Relaxed structures: Ti3Mo2Co

One point defect at a time was put into Ti3Mo2Co: Ti vacancy (14-fold site); Ti-on-Co antisite; Mo vacancy. The perfect cell has 24 atoms. Its lattice was held, and the atoms relaxed.

A neutral Ti vacancy (14-fold site) in Ti3Mo2Co (P4/mmm), 24-atom cell, spin-polarized, relaxed in r2SCAN:
{"group": "I4mm", "cell": {"a": 6.198, "c": 18.65}, "sites": [["Co", "8c", 0.243, 0.243, 0.7495], ["Mo", "8c", 0.2336, 0.2336, 0.089], ["Mo", "8c", 0.2456, 0.2456, 0.414], ["Ti", "2a", 0, 0, 0.3185], ["Ti", "2a", 0, 0, 0.4995], ["Ti", "2a", 0, 0, 0.6682], ["Ti", "2a", 0, 0, 0.8276], ["Ti", "2a", 0, 0, 0.993], ["Ti", "4b", 0, 0.5, 0.0016], ["Ti", "4b", 0, 0.5, 0.1746], ["Ti", "4b", 0, 0.5, 0.3297]]}

A neutral Ti vacancy (14-fold site) in Ti3Mo2Co (P4/mmm), 24-atom cell, spin-polarized, relaxed in PBEsol:
{"group": "I4mm", "cell": {"a": 6.134, "c": 18.419}, "sites": [["Co", "8c", 0.2411, 0.2411, 0.75], ["Mo", "8c", 0.2393, 0.2393, 0.0888], ["Mo", "8c", 0.246, 0.246, 0.4138], ["Ti", "2a", 0, 0, 0.3144], ["Ti", "2a", 0, 0, 0.4991], ["Ti", "2a", 0, 0, 0.6692], ["Ti", "2a", 0, 0, 0.8278], ["Ti", "2a", 0, 0, 0.9959], ["Ti", "4b", 0, 0.5, 0.0021], ["Ti", "4b", 0, 0.5, 0.1744], ["Ti", "4b", 0, 0.5, 0.3295]]}

A neutral Ti-on-Co antisite in Ti3Mo2Co (P4/mmm), 24-atom cell, spin-polarized, relaxed in r2SCAN (doubtful):
{"group": "I4/mmm", "cell": {"a": 6.198, "c": 18.65}, "sites": [["Co", "2a", 0, 0, 0], ["Co", "4c", 0, 0.5, 0], ["Mo", "4e", 0, 0, 0.1653], ["Mo", "4e", 0, 0, 0.3406], ["Mo", "8g", 0, 0.5, 0.1653], ["Ti", "2b", 0, 0, 0.5], ["Ti", "8f", 0.25, 0.25, 0.25], ["Ti", "16m", 0.2433, 0.2433, 0.0804]]}

A neutral Ti-on-Co antisite in Ti3Mo2Co (P4/mmm), 24-atom cell, spin-polarized, relaxed in PBEsol:
{"group": "I4/mmm", "cell": {"a": 6.134, "c": 18.419}, "sites": [["Co", "2a", 0, 0, 0], ["Co", "4c", 0, 0.5, 0], ["Mo", "4e", 0, 0, 0.1648], ["Mo", "4e", 0, 0, 0.3415], ["Mo", "8g", 0, 0.5, 0.165], ["Ti", "2b", 0, 0, 0.5], ["Ti", "8f", 0.25, 0.25, 0.25], ["Ti", "16m", 0.2431, 0.2431, 0.0797]]}

A neutral Mo vacancy in Ti3Mo2Co (P4/mmm), 24-atom cell, spin-polarized, relaxed in r2SCAN:
{"group": "I4mm", "cell": {"a": 6.198, "c": 18.65}, "sites": [["Co", "2a", 0, 0, 0.5014], ["Co", "2a", 0, 0, 0.9983], ["Co", "4b", 0, 0.5, 0.4995], ["Mo", "2a", 0, 0, 0.1613], ["Mo", "2a", 0, 0, 0.6655], ["Mo", "2a", 0, 0, 0.8357], ["Mo", "4b", 0, 0.5, 0.1659], ["Mo", "4b", 0, 0.5, 0.3366], ["Ti", "8c", 0.2468, 0.2468, 0.4198], ["Ti", "8c", 0.249, 0.249, 0.7504], ["Ti", "8c", 0.25, 0.25, 0.0792]]}

A neutral Mo vacancy in Ti3Mo2Co (P4/mmm), 24-atom cell, spin-polarized, relaxed in PBEsol:
{"group": "I4mm", "cell": {"a": 6.134, "c": 18.419}, "sites": [["Co", "2a", 0, 0, 0.5012], ["Co", "2a", 0, 0, 0.998], ["Co", "4b", 0, 0.5, 0.4994], ["Mo", "2a", 0, 0, 0.1609], ["Mo", "2a", 0, 0, 0.6656], ["Mo", "2a", 0, 0, 0.8363], ["Mo", "4b", 0, 0.5, 0.1653], ["Mo", "4b", 0, 0.5, 0.337], ["Ti", "8c", 0.247, 0.247, 0.42], ["Ti", "8c", 0.2497, 0.2497, 0.5789], ["Ti", "8c", 0.2498, 0.2498, 0.2507]]}
